Hf3S5Se (Cm)

The starting structure is that of HfS2 (P-3m1), with 1/6 of the S replaced by Se in one ordered arrangement.

We optimised the atoms and lattice with plane-wave PBE+D3(BJ) in our DFT code, keeping the symmetry. We then ran the hybrid HSE06@PBE (GPAW) on the result. For comparison we relaxed it with the machine-learned potential PET-OMat-S+D3(BJ).

Computing times, on virtual CPUs of a shared Intel Xeon (Granite Rapids) server
Method | k-points | One run
PBE+D3(BJ) (our DFT code) | 7×7×3 | 1.9 min on 2 CPUs
r2SCAN+D3(BJ) (our DFT code) | 7×7×3 | 58 s on 2 CPUs
HSE06@PBE (GPAW) | 4×4×2 | not given
PET-OMat-S+D3(BJ) | n/a | under 1 s on 1 CPU
One run is the wall time to compute the 9-atom cell from scratch, at fixed geometry with those k-points, plus any analysis of its bands, orbitals and charges, which differs between methods.

The formation energy's elemental references include the S8 molecule.

Monoclinic, Cm (No. 8), with a = 13.257 Å, b = 3.626 Å, c = 8.577 Å, β = 104.7°
S 2a (0.3039, 0, 0.363), 2a (0.3612, 0, 0.972), 2a (0.9703, 0, 0.695), 2a (0.0269, 0, 0.305), 2a (0.6944, 0, 0.641)
Se 2a (0.6476, 0, 0.021)
Hf 2a (0.9973, 0, 0.000), 2a (0.6654, 0, 0.338), 2a (0.3330, 0, 0.666)

At 0 K, PET-OMat-S+D3(BJ) finds no imaginary vibration in a supercell of 36 atoms.

Property | Method and value
Band gap (eV) | PBE+D3(BJ) gives 0.74, HSE06@PBE gives 1.60
Formation energy (eV/atom) | PBE+D3(BJ) gives −1.632, PET-OMat-S+D3(BJ) gives −1.644
Volume per atom (Å³) | PBE+D3(BJ) gives 22.15, PET-OMat-S+D3(BJ) gives 22.08
Bulk modulus (GPa) | PET-OMat-S+D3(BJ) gives 38
Harmonic-mean hole mass (m_e) | PBE+D3(BJ) gives 0.41

In PBE+D3(BJ) the gap is indirect; the valence edge is mainly S p and Se p; the conduction edge is mainly Hf d.

The measured band gap is 1.729 eV at 300 K (Lin et al., 2022; on samples of about this composition whose sites are disordered), while HSE06@PBE gives 1.60 eV.